ScVMo4 (C2/m)

This crystal was built from ScWMo4 (C2/m) by replacing W by V.

Method
r2SCAN: meta-GGA DFT (VASP), gave the structure
PBEsol: plane-wave DFT (VASP), relaxed for itself
RPA@r2SCAN: random-phase approximation (VASP), at the r2SCAN geometry
PET-OMat-S: machine-learned potential, relaxed for itself

Computing times, on virtual CPUs of a shared Intel Xeon server
Method | k-points | One run
r2SCAN (VASP) | 12×12×6 | not given
r2SCAN (GPAW) | 12×12×6 | 11 min on 8 CPUs
PBEsol (VASP) | 12×12×6 | not given
RPA@r2SCAN (VASP) | n/a | not given
PET-OMat-S | n/a | under 1 s on 1 CPU
One run is the wall time to compute the 6-atom cell from scratch, at fixed geometry with those k-points, plus any analysis of its bands, orbitals and charges, which differs between methods. The RPA's time for a cell covers about twenty starts of its program, on the primitive cell and several k-meshes, which count as one run.

The RPA's numerical error is about 5 meV per atom in a crystal with a clear gap and 15 in one without, or at times three times that, so it doesn't resolve smaller differences. The density of states is a broadened average over interpolated bands, and can be 20% or more from the value at the Fermi level itself.

Structure
The crystal is monoclinic (C2/m). Its primitive cell in POSCAR format:
ScVMo4
1.0
-1.589 -1.5749 -4.7892
-1.589 1.5749 -4.7892
6.3508 0 -0.011
Sc Mo V
1 4 1
Direct
0 0 0
0.3259 0.3259 0.172
0.6741 0.6741 0.828
0.3259 0.3259 0.6541
0.6741 0.6741 0.3459
0 0 0.5

Properties
Property | r2SCAN | PBEsol | RPA@r2SCAN | PET-OMat-S
Formation energy (eV/atom) | 0.037 | 0.022 | 0.047 | 0.032
Volume per atom (Å³) | 15.98 | 15.55 | n/a | 16.04
Bulk modulus (GPa) | n/a | n/a | n/a | 176
Density of states at E_F (states/eV per atom) | 0.78 | 0.81 | n/a | n/a

It has no band gap in r2SCAN, and the states at the Fermi level are mainly Mo d and V d.

Stability
At 0 K, PET-OMat-S finds no imaginary vibration in a supercell of 48 atoms. In r2SCAN it is unstable against its elements.